Relaxed structures: PtSSe

Sheets with different numbers of (0001) layers were taken from layered PtSSe, stacked as in the bulk. Each sheet stands free in vacuum, and its atoms and in-plane lattice relaxed.

PtSSe (P-3m1), relaxed in r2SCAN+D3(BJ) (our DFT code) (doubtful):
{"group": "P-3m1", "cell": {"a": 3.637, "c": 20.74}, "sites": [["Pt", "2c", 0, 0, 0.1342], ["Pt", "2c", 0, 0, 0.3835], ["S", "2d", "1/3", "2/3", 0.1921], ["S", "2d", "1/3", "2/3", 0.4413], ["Se", "2d", "1/3", "2/3", 0.6803], ["Se", "2d", "1/3", "2/3", 0.9299]]}

PtSSe (P-3m1), relaxed in rVV10 (VASP):
{"group": "P-3m1", "cell": {"a": 3.728, "c": 20.454}, "sites": [["Pt", "2c", 0, 0, 0.1331], ["Pt", "2c", 0, 0, 0.3825], ["S", "2d", "1/3", "2/3", 0.1927], ["S", "2d", "1/3", "2/3", 0.4418], ["Se", "2d", "1/3", "2/3", 0.6835], ["Se", "2d", "1/3", "2/3", 0.9332]]}

PtSSe (P-3m1), relaxed in BEEF-vdW (VASP) (doubtful: it relaxed to a cell whose proportions differ from the given one's by over 8%):
{"group": "P-3m1", "cell": {"a": 3.672, "c": 23.834}, "sites": [["Pt", "2c", 0, 0, 0.1325], ["Pt", "2c", 0, 0, 0.3818], ["S", "2d", "1/3", "2/3", 0.1838], ["S", "2d", "1/3", "2/3", 0.4331], ["Se", "2d", "1/3", "2/3", 0.675], ["Se", "2d", "1/3", "2/3", 0.9244]]}

PtSSe (P-3m1), relaxed in rev-vdW-DF2 (CP2K):
{"group": "P-3m1", "cell": {"a": 3.683, "c": 20.447}, "sites": [["Pt", "2c", 0, 0, 0.135], ["Pt", "2c", 0, 0, 0.3842], ["S", "2d", "1/3", "2/3", 0.1941], ["S", "2d", "1/3", "2/3", 0.4431], ["Se", "2d", "1/3", "2/3", 0.6817], ["Se", "2d", "1/3", "2/3", 0.9312]]}

A sheet of PtSSe (P-3m1), 1 layer, relaxed in r2SCAN+D3(BJ) (our DFT code):
3
Lattice="3.6052 0 0 -1.8026 3.1222 0 0 0 15.5713" pbc="T T F"
Se 1.803 1.041 6.499
Pt 0 0 7.85
S 0 2.081 9.073

A sheet of PtSSe (P-3m1), 1 layer, relaxed in rVV10 (VASP):
3
Lattice="3.6779 0 0 -1.839 3.1852 0 0 0 15.5713" pbc="T T F"
Se 1.839 1.062 6.472
Pt 0 0 7.854
S 0 2.123 9.096

A sheet of PtSSe (P-3m1), 1 layer, relaxed in BEEF-vdW (VASP):
3
Lattice="3.6595 0 0 -1.8297 3.1692 0 0 0 15.5713" pbc="T T F"
Se 1.83 1.056 6.489
Pt 0 0 7.852
S 0 2.113 9.082

A sheet of PtSSe (P-3m1), 1 layer, relaxed in rev-vdW-DF2 (CP2K):
3
Lattice="3.6384 0 0 -1.8192 3.1509 0 0 0 15.5713" pbc="T T F"
Se 1.819 1.05 6.479
Pt 0 0 7.856
S 0 2.101 9.087

A sheet of PtSSe (P-3m1), 2 layers, relaxed in r2SCAN+D3(BJ) (our DFT code):
6
Lattice="3.6193 0 0 -1.8097 3.1344 0 0 0 20.6564" pbc="T T F"
Se 1.81 1.045 6.412
Pt 0 0 7.761
S 0 2.09 8.967
Se 1.81 1.045 11.7
Pt 0 0 13.027
S 0 2.09 14.251

A sheet of PtSSe (P-3m1), 2 layers, relaxed in rVV10 (VASP):
6
Lattice="3.6992 0 0 -1.8496 3.2036 0 0 0 20.6564" pbc="T T F"
Se 1.85 1.068 6.417
Pt 0 0 7.798
S 0 2.136 9.022
Se 1.85 1.068 11.643
Pt 0 0 12.999
S 0 2.136 14.24

A sheet of PtSSe (P-3m1), 2 layers, relaxed in BEEF-vdW (VASP):
6
Lattice="3.6655 0 0 -1.8328 3.1744 0 0 0 20.6564" pbc="T T F"
Se 1.833 1.058 6.034
Pt 0 0 7.397
S 0 2.116 8.621
Se 1.833 1.058 12.041
Pt 0 0 13.398
S 0 2.116 14.627

A sheet of PtSSe (P-3m1), 2 layers, relaxed in rev-vdW-DF2 (CP2K):
6
Lattice="3.6588 0 0 -1.8294 3.1686 0 0 0 20.6564" pbc="T T F"
Se 1.829 1.056 6.436
Pt 0 0 7.811
S 0 2.112 9.022
Se 1.829 1.056 11.638
Pt 0 0 12.99
S 0 2.112 14.22

A sheet of PtSSe (P-3m1), 4 layers, relaxed in r2SCAN+D3(BJ) (our DFT code):
12
Lattice="3.6287 0 0 -1.8143 3.1425 0 0 0 30.6904" pbc="T T F"
Se 1.814 1.048 6.352
Pt 0 0 7.696
S 0 2.095 8.896
Se 1.814 1.048 11.58
Pt 0 0 12.91
S 0 2.095 14.111
S 1.814 1.048 16.579
Pt 0 0 17.781
Se 0 2.095 19.11
S 1.814 1.048 21.794
Pt 0 0 22.994
Se 0 2.095 24.338

A sheet of PtSSe (P-3m1), 4 layers, relaxed in rVV10 (VASP):
12
Lattice="3.7108 0 0 -1.8554 3.2137 0 0 0 30.6904" pbc="T T F"
Se 1.855 1.071 6.368
Pt 0 0 7.743
S 0 2.142 8.961
Se 1.855 1.071 11.551
Pt 0 0 12.911
S 0 2.142 14.134
S 1.855 1.071 16.556
Pt 0 0 17.779
Se 0 2.142 19.139
S 1.855 1.071 21.729
Pt 0 0 22.948
Se 0 2.142 24.323

A sheet of PtSSe (P-3m1), 4 layers, relaxed in rev-vdW-DF2 (CP2K):
12
Lattice="3.669 0 0 -1.8345 3.1775 0 0 0 30.6904" pbc="T T F"
Se 1.835 1.059 6.414
Pt 0 0 7.784
S 0 2.118 8.991
Se 1.835 1.059 11.594
Pt 0 0 12.952
S 0 2.118 14.163
S 1.835 1.059 16.527
Pt 0 0 17.738
Se 0 2.118 19.096
S 1.835 1.059 21.699
Pt 0 0 22.907
Se 0 2.118 24.277
